Hf2ZrCAs (R3m)

Hf2ZrCAs was modelled from Hf2ZrCN (R3m; itself made from Hf3N2 by substitution) by replacing N by As.

r2SCAN: meta-GGA DFT (VASP), gave the structure
PBEsol: plane-wave DFT (VASP), relaxed for itself
PET-MAD-S 1.6: machine-learned potential, relaxed for itself
TPSS: meta-GGA DFT (VASP), relaxed for itself

Computing times, on virtual CPUs of a shared Intel Xeon server
Method | k-points | One run
r2SCAN (VASP) | 12×12×12 | 4.3 min on 2 CPUs
PBEsol (VASP) | 12×12×12 | 2.8 min on 1 CPU
TPSS (VASP) | 12×12×12 | 2.8 min on 4 CPUs
PET-MAD-S 1.6 | n/a | under 1 s on 1 CPU
One run is the wall time to compute the 5-atom cell from scratch, at fixed geometry with those k-points, plus any analysis of its bands, orbitals and charges, which differs between methods.

The formation energy's elemental references include diamond-cubic C. The density of states is a broadened average over interpolated bands, and can be 20% or more from the value at the Fermi level itself.

{"space_group": "R3m (No. 160, hexagonal axes)", "abc_angstrom": [3.42, 3.42, 26.305], "angles": [90, 90, 120], "sites": [["C", "3a", 0, 0, 0.5079], ["As", "3a", 0, 0, 0.3856], ["Zr", "3a", 0, 0, 0.7909], ["Hf", "3a", 0, 0, 0.9848], ["Hf", "3a", 0, 0, 0.2197]]}

Method | Formation energy (eV/atom) | Volume per atom (Å³) | Bulk modulus (GPa) | Density of states at E_F (states/eV per atom)
r2SCAN | −0.765 | 17.76 | n/a | 0.47
PBEsol | −0.682 | 17.31 | n/a | 0.57
PET-MAD-S 1.6 | −0.787 | 17.80 | 123 | n/a
TPSS | −0.716 | 17.69 | n/a | 0.53

It has no band gap in r2SCAN.

At 0 K, PET-MAD-S 1.6 finds no imaginary vibration in a supercell of 80 atoms.